Relaxed structures from a DFT study of B on N's site in Si3N4 (P63/m)

They can include metastable forms and reference structures, such as a clean host or a free molecule. Learned potentials proposed many of the starting structures, and made any amorphous part.

A periodic cell (BN47Si36, charge -1, net moment 1 μB), relaxed in DD-RSH-CAM:
84
Lattice="3.8028 -6.5866 5.8122 -7.6055 0 5.8122 -3.8028 -6.5866 -5.8122" pbc="T T T"
N -2.798 -8.769 -2.166
N -6.235 -6.396 -2.168
N -2.402 -4.566 -2.203
N -1.007 -11.121 -0.748
Si -3.635 -9.264 -0.724
N -5.218 -8.568 -0.736
N -8.983 -6.821 -0.736
N -1.522 -6.738 -0.748
Si -6.214 -5.438 -0.727
Si -1.599 -5.03 -0.738
N -4.803 -4.427 -0.737
N -1.368 -1.945 -0.737
Si -0.192 -10.628 0.729
N -7.605 -8.781 0.734
B 0 -8.781 0.733
N -2.928 -8.706 0.726
Si -6.019 -8.105 0.736
Si -8.983 -7.746 0.736
Si -1.503 -7.69 0.729
N -6.18 -6.38 0.732
N -2.412 -4.559 0.724
Si -4.011 -3.905 0.715
N -3.802 -2.194 0.709
Si -2.216 -1.52 0.715
Si -2.445 -12.042 2.185
Si -5.402 -11.662 2.185
N -1.004 -11.126 2.203
N -3.815 -10.987 2.18
Si -3.627 -9.265 2.181
N -5.213 -8.565 2.204
N -8.988 -6.818 2.204
N -1.529 -6.738 2.203
Si -6.211 -5.433 2.184
Si 1.396 -5.397 2.181
Si -9.174 -5.094 2.181
Si -1.6 -5.032 2.185
N -7.589 -4.397 2.18
N -4.805 -4.417 2.174
N -0.001 -4.374 2.18
Si -7.361 -2.683 2.185
Si 0.207 -2.663 2.185
N -1.375 -1.952 2.174
N -6.216 -11.211 3.646
Si -0.209 -10.506 3.603
N -2.753 -8.808 3.609
N 0 -8.781 3.607
Si 1.6 -8.101 3.603
Si -1.388 -7.737 3.603
N -6.193 -6.364 3.646
N 1.356 -6.383 3.608
N -2.421 -4.573 3.644
Si -4.006 -3.896 3.626
N -6.553 -2.201 3.644
N -3.802 -2.194 3.594
Si -2.225 -1.521 3.626
Si -5.174 -1.166 3.626
Si -7.806 -10.505 3.668
N -7.605 -8.781 3.693
Si -6.011 -8.094 3.668
Si -8.997 -7.744 3.669
Si -5.369 -11.689 5.089
N -3.788 -10.985 5.087
Si -3.556 -9.271 5.074
N -5.074 -8.485 5.064
N -1.433 -6.798 5.076
Si 1.355 -5.456 5.074
Si -6.204 -5.391 5.088
Si -1.602 -5.07 5.085
N -7.604 -4.374 5.087
N -4.81 -4.368 5.076
N -0.013 -4.398 5.087
Si -7.393 -2.662 5.085
N -6.205 -11.355 6.538
N -2.742 -8.803 6.536
Si -5.909 -8.025 6.541
Si -1.377 -7.745 6.528
N 1.354 -6.395 6.536
N -6.074 -6.282 6.537
N -2.435 -4.628 6.544
Si -4.01 -3.906 6.548
N -6.593 -2.162 6.544
N -5.072 -8.479 8.015
N -1.423 -6.801 7.987
N -4.81 -4.373 8.016

A periodic cell (BN47Si36, charge -2), relaxed in DD-RSH-CAM:
84
Lattice="3.8028 -6.5866 5.8122 -7.6055 0 5.8122 -3.8028 -6.5866 -5.8122" pbc="T T T"
N -2.794 -8.771 -2.165
N -6.246 -6.401 -2.166
N -2.4 -4.551 -2.207
N -1.01 -11.137 -0.749
Si -3.625 -9.262 -0.72
N -5.214 -8.568 -0.735
N -8.985 -6.818 -0.736
N -1.536 -6.728 -0.748
Si -6.215 -5.439 -0.727
Si -1.603 -5.029 -0.742
N -4.8 -4.439 -0.737
N -1.359 -1.938 -0.738
Si -0.189 -10.57 0.729
N -7.605 -8.781 0.712
B 0.001 -8.78 0.74
N -2.925 -8.707 0.724
Si -6.016 -8.11 0.74
Si -8.981 -7.741 0.74
Si -1.455 -7.722 0.729
N -6.184 -6.383 0.733
N -2.41 -4.545 0.723
Si -4.013 -3.904 0.713
N -3.802 -2.194 0.736
Si -2.215 -1.523 0.713
Si -2.444 -12.045 2.184
Si -5.403 -11.658 2.188
N -1.004 -11.146 2.203
N -3.816 -10.988 2.18
Si -3.617 -9.263 2.177
N -5.204 -8.562 2.204
N -8.995 -6.812 2.205
N -1.547 -6.728 2.203
Si -6.214 -5.436 2.187
Si 1.394 -5.407 2.177
Si -9.182 -5.087 2.177
Si -1.604 -5.032 2.184
N -7.588 -4.397 2.18
N -4.804 -4.423 2.175
N -0.002 -4.373 2.18
Si -7.358 -2.68 2.183
Si 0.212 -2.664 2.188
N -1.371 -1.948 2.175
N -6.217 -11.207 3.647
Si -0.213 -10.495 3.592
N -7.604 -8.781 3.589
N -2.741 -8.817 3.605
Si 1.591 -8.11 3.591
Si -1.377 -7.74 3.592
N -6.197 -6.366 3.646
N 1.342 -6.389 3.604
N -2.42 -4.561 3.647
Si -4.009 -3.896 3.628
N -6.543 -2.208 3.647
N -3.802 -2.194 3.595
Si -2.224 -1.524 3.628
Si -5.172 -1.164 3.628
Si -7.812 -10.495 3.677
N 0 -8.781 3.713
Si -6.016 -8.103 3.676
Si -8.986 -7.745 3.677
Si -5.375 -11.681 5.092
N -3.787 -10.987 5.087
Si -3.553 -9.269 5.07
N -5.059 -8.477 5.063
N -1.444 -6.795 5.076
Si 1.356 -5.46 5.07
Si -6.208 -5.4 5.092
Si -1.603 -5.069 5.086
N -7.604 -4.373 5.086
N -4.812 -4.371 5.076
N -0.015 -4.398 5.087
Si -7.391 -2.662 5.085
N -6.207 -11.352 6.536
N -2.73 -8.813 6.534
Si -5.96 -8.05 6.54
Si -1.375 -7.743 6.526
N 1.341 -6.4 6.535
N -6.076 -6.284 6.536
N -2.435 -4.623 6.546
N -6.589 -2.164 6.546
Si -4.015 -3.906 6.551
N -5.054 -8.469 8.014
N -1.429 -6.799 7.988
N -4.813 -4.382 8.016

A periodic cell (BN47Si36, charge +1, atomic moments summing to 0.6 μB), relaxed in r2SCAN:
84
Lattice="3.8028 -6.5866 5.8122 -7.6055 0 5.8122 -3.8028 -6.5866 -5.8122" pbc="T T T"
N -2.8 -8.788 -2.167
N -6.182 -6.383 -2.19
N -2.413 -4.545 -2.215
Si -1.468 -7.701 -2.119
N -1.603 -6.684 -0.754
N -4.802 -4.4 -0.752
N -1.381 -1.963 -0.752
N -1.017 -11.132 -0.731
Si -3.655 -9.282 -0.726
N -5.231 -8.583 -0.736
N -8.988 -6.815 -0.727
Si -6.19 -5.442 -0.736
Si -1.62 -4.977 -0.738
B -0.038 -8.731 -0.022
Si -0.176 -10.662 0.697
N -2.936 -8.722 0.733
Si -6.022 -8.106 0.735
Si -8.993 -7.748 0.74
Si -1.556 -7.696 0.656
N -6.166 -6.385 0.723
N -2.423 -4.553 0.731
Si -4.019 -3.896 0.718
N -3.8 -2.189 0.69
Si -2.211 -1.529 0.713
N -7.611 -8.782 0.811
N -1.014 -11.01 2.15
N -1.45 -6.785 2.133
Si -2.439 -12.026 2.17
Si -5.4 -11.667 2.173
N -3.816 -10.987 2.178
Si -3.638 -9.274 2.192
N -5.244 -8.586 2.218
N -8.986 -6.823 2.217
Si -6.205 -5.433 2.172
Si 1.385 -5.41 2.19
Si -9.161 -5.084 2.2
Si -1.599 -5.053 2.167
N -7.586 -4.402 2.177
N -4.815 -4.41 2.173
N -0.001 -4.391 2.175
Si -7.364 -2.69 2.17
Si 0.199 -2.676 2.174
N -1.378 -1.97 2.171
N 0.005 -8.77 3.505
N -6.21 -11.2 3.647
Si -0.209 -10.482 3.597
N -2.738 -8.805 3.592
Si 1.601 -8.11 3.593
Si -1.382 -7.736 3.578
N -6.203 -6.366 3.642
N 1.386 -6.392 3.611
N -2.435 -4.621 3.626
Si -4.011 -3.909 3.627
N -6.586 -2.176 3.629
N -3.808 -2.197 3.618
Si -2.225 -1.522 3.617
Si -5.184 -1.164 3.623
Si -7.803 -10.559 3.688
Si -5.948 -8.064 3.69
N -7.609 -8.761 4.117
Si -5.344 -11.683 5.082
N -3.77 -10.991 5.083
Si -3.499 -9.287 5.067
N -5.006 -8.477 5.055
N -1.415 -6.81 5.054
Si 1.325 -5.478 5.079
Si -6.221 -5.394 5.087
Si -1.614 -5.088 5.074
N -7.609 -4.374 5.088
N -4.82 -4.381 5.091
N -0.023 -4.41 5.082
Si -7.397 -2.657 5.08
N -6.193 -11.299 6.545
N -2.735 -8.796 6.539
Si -5.879 -8.071 6.484
Si -1.369 -7.738 6.524
N 1.38 -6.396 6.54
N -6.125 -6.344 6.542
N -2.441 -4.637 6.537
N -6.597 -2.162 6.54
Si -4.008 -3.91 6.552
N -5.145 -8.555 7.964
N -1.415 -6.797 7.985
N -4.813 -4.362 8.032
